Relaxed structures: Ti2Sn3SSe9

Sheets with different numbers of layers were taken from layered Ti2Sn3SSe9, stacked as in the bulk. Each sheet stands free in vacuum, and its atoms and in-plane lattice relaxed.

A sheet of Ti2Sn3SSe9 (Cm), 1 layer, relaxed in rVV10:
15
Lattice="3.7271 -0.0042 0 -1.8773 16.576 0 0 0 16.2851" pbc="T T F"
Se 1.848 14.288 6.171
Se 1.864 1.248 6.38
S -0.007 11.034 6.566
Se -0.009 4.798 6.834
Se 1.862 7.559 6.974
Ti -0.018 13.14 7.542
Sn 1.851 16.526 7.899
Sn 1.855 9.967 8.211
Sn 1.86 3.342 8.257
Ti 0.002 6.695 8.727
Se 1.848 12.418 9.361
Se -0.007 15.134 9.369
Se -0.003 2.054 9.771
Se -0.01 8.838 9.99
Se 1.863 5.534 10.07

A sheet of Ti2Sn3SSe9 (Cm), 2 layers, relaxed in rVV10:
30
Lattice="3.7228 -0.0019 0 -1.8652 16.6999 0 0 0 22.2205" pbc="T T F"
Se 1.859 1.146 6.346
Se 1.854 14.377 6.283
S -0.004 11.181 6.544
Se -0.007 4.766 6.567
Se 1.86 7.688 6.695
Ti -0.009 13.242 7.673
Sn 1.857 3.361 8.041
Sn 1.855 16.645 7.966
Sn 1.856 10.049 8.099
Ti 0.001 6.738 8.361
Se 1.855 12.442 9.433
Se -0.004 15.278 9.466
Se -0.004 2.181 9.661
Se 1.86 5.627 9.756
Se -0.006 8.823 9.783
Se 1.857 1.015 12.504
Se -0.001 4.497 12.632
Se -0.002 11.142 12.561
Se 1.857 7.918 12.671
S 1.857 14.53 12.717
Ti 1.853 16.591 13.873
Ti 1.862 10.104 14.002
Sn 1.86 3.318 14.235
Sn -0.004 13.416 14.287
Sn -0.002 6.74 14.378
Se -0.007 15.774 15.635
Se 0 1.906 15.676
Se -0.002 9.12 15.69
Se 1.856 12.01 15.783
Se 1.859 5.513 15.958
